Trigonal HfW4VN6 from first principles

This crystal was modelled from HfTi4VN6 (P3m1; itself made from TiN by substitution) by replacing Ti by W.

Structure relaxed by r2SCAN in our DFT code. Also run on that structure: the hybrid HSE06 (our DFT code). Relaxed separately: PBEsol (our DFT code).

Computing times, on virtual CPUs of a shared AMD EPYC server
Method | k-points | One run
r2SCAN (our DFT code) | 12×12×2 | 64 s on 1 CPU
r2SCAN (GPAW) | 12×12×2 | not given
PBEsol (our DFT code) | 12×12×2 | 32 s on 1 CPU
TPSS (VASP) | 12×12×2 | not given
HSE06 (our DFT code) | 11×11×2 | 49 s on 6 CPUs
One run is the wall time to compute the 12-atom cell from scratch, at fixed geometry with those k-points, plus any analysis of its bands, orbitals and charges, which differs between methods.

A machine-learned potential finds that this structure, once disturbed, distorts and gains at least 205 meV per atom. The properties listed below are for a state without spin. A further run found that under PBEsol a magnetic state lies lower, so the missing moment comes from the set-up and isn't that functional's prediction. Bulk HfW4VN6 was computed without spin, since parallel spins gain little or nothing in it. At its relaxed geometry under PBEsol, an antiparallel start keeps its moments and ends about 15 meV per magnetic atom lower, so the moment, gap and stability given are not the ground state's. HSE06 tends to make a metal's bands too wide and its moments too large, so a GGA is often nearer to measurement. The density of states is a broadened average over interpolated bands, and can be 20% or more from the value at the Fermi level itself.

The crystal is trigonal (P3m1). Its primitive cell in POSCAR format:
HfW4VN6
1.0
2.8837 0 0
-1.4418 2.4973 0
0 0 16.8075
N W V Hf
6 4 1 1
Direct
0.6667 0.3333 0.0931
0 0 0.2387
0.3333 0.6667 0.4088
0.6667 0.3333 0.5816
0 0 0.752
0.3333 0.6667 0.9263
0 0 0.008
0.6667 0.3333 0.3208
0 0 0.4955
0.3333 0.6667 0.6711
0.3333 0.6667 0.1647
0.6667 0.3333 0.8394

Formation energy (eV/atom): r2SCAN gives −0.365, PBEsol gives −0.466
Volume per atom (Å³): r2SCAN gives 10.09, PBEsol gives 9.94
Bulk modulus (GPa): PBEsol gives 358
Density of states within 0.4 eV of E_F (states/eV per atom): r2SCAN gives 0.58, HSE06 gives 0.45, PBEsol gives 0.60

It has no band gap in r2SCAN, and the states at the Fermi level are mainly W d and V d. It has none in HSE06 either. N12 in the program VASP has no result, as its relaxation didn't settle in 14 steps. PBEsol+DMFT in the program w2dynamics has no result, as its moments came out too far above those with which the cell was relaxed.

At 0 K, PBEsol finds no imaginary vibration at the zone centre, though the machine-learned potential PET-OMat-S finds it unstable, with imaginary vibration in a supercell of 48 atoms (down to 263i cm⁻¹).